Triclinic Na3LiH4Se4 from first principles

Na3LiH4Se4 was modelled from LiHSe (Cc) by replacing 75% of the Li by Na in an ordered pattern.

The geometry is from r2SCAN (our DFT code, 500 eV cutoff). Single-point runs followed with the hybrid HSE06 (VASP). Values from PBEsol (our DFT code) follow a separate relaxation.

Computing times, on virtual CPUs of a shared AMD EPYC server
Method | k-points | One run
r2SCAN (our DFT code) | 5×5×5 | 3.3 min on 1 CPU
PBEsol (our DFT code) | 5×5×5 | 1.8 min on 1 CPU
r2SCAN+D3(BJ) (our DFT code) | 5×5×5 | 78 s on 1 CPU
TASK (GPAW) | 5×5×5 | not given
HSEsol (VASP) | 3×3×3 | not given
HSE06 (VASP) | 3×3×3 | not given
One run is the wall time to compute the 12-atom cell from scratch, at fixed geometry with those k-points, plus any analysis of its bands, orbitals and charges, which differs between methods.

The crystal is triclinic (P1). Its primitive cell in extended XYZ format, in Å:
12
Lattice="-0.1394 6.2265 0.0186 0.4615 0.0103 6.172 7.0703 -3.2792 -3.198" pbc="T T T"
H 5.437 -0.644 2.646
H 5.06 2.572 -0.541
H 1.703 0.555 2.745
H 1.357 3.451 -0.535
Na 7.106 -0.031 -0.199
Na 0.495 0.121 6.126
Na 3.559 -0.226 0.063
Li 3.72 2.971 3.128
Se 5.446 -1.697 1.622
Se 5.064 1.569 -1.614
Se 1.975 1.539 1.687
Se 2.09 4.489 4.622

At 0 K, r2SCAN finds no imaginary vibration at the zone centre, though PBEsol finds almost no stiffness against one strain. The machine-learned potential PET-MAD-S 1.6+D3(BJ) relaxes the crystal into a higher symmetry, or very nearly so. Its r2SCAN energy of mixing from LiHSe and NaHSe in the Cc structure is +6 meV/atom.

Property | Method and value
Band gap (eV) | r2SCAN gives 3.20, HSE06 gives 3.77, PBEsol gives 2.53
Formation energy (eV/atom) | r2SCAN gives −0.704, PBEsol gives −0.583
Volume per atom (Å³) | r2SCAN gives 23.17, PBEsol gives 22.57
Mean static permittivity | r2SCAN gives 4.8, PBEsol gives 5.3
Harmonic-mean electron mass (m_e) | r2SCAN gives 0.391, PBEsol gives 0.359

In r2SCAN the gap is direct in this ordered cell; the valence edge is mainly Se p; the conduction edge is mainly Na s and Se s. TASK in the program GPAW disagrees on the harmonic-mean electron mass, giving 0.548 m_e.